Relaxed structures: AuCuSn2

Films of AuCuSn2 with (11-20) faces were cut to different thicknesses. Each has the bulk's composition, and bare surfaces. The in-plane lattice was held at the bulk's, and all atoms relaxed.

The (11-20) surface of AuCuSn2 (P-3m1), 8.5 Å film, relaxed in PBEsol (Quantum ESPRESSO):
16
Lattice="5.2328 0 0 0 7.3243 0 0 0 19.3468" pbc="T T F"
Sn 3.759 1.222 6.488
Sn 1.474 6.103 6.488
Au 0 3.662 6.618
Cu 2.616 3.662 6.622
Au 0 0 8.568
Sn 1.413 2.394 8.624
Sn 3.819 4.93 8.624
Cu 2.616 0 8.652
Sn 3.819 1.268 10.723
Cu 2.616 3.662 10.695
Sn 1.413 6.056 10.723
Au 0 3.662 10.779
Au 0 0 12.729
Cu 2.616 0 12.725
Sn 1.474 2.44 12.859
Sn 3.759 4.884 12.859
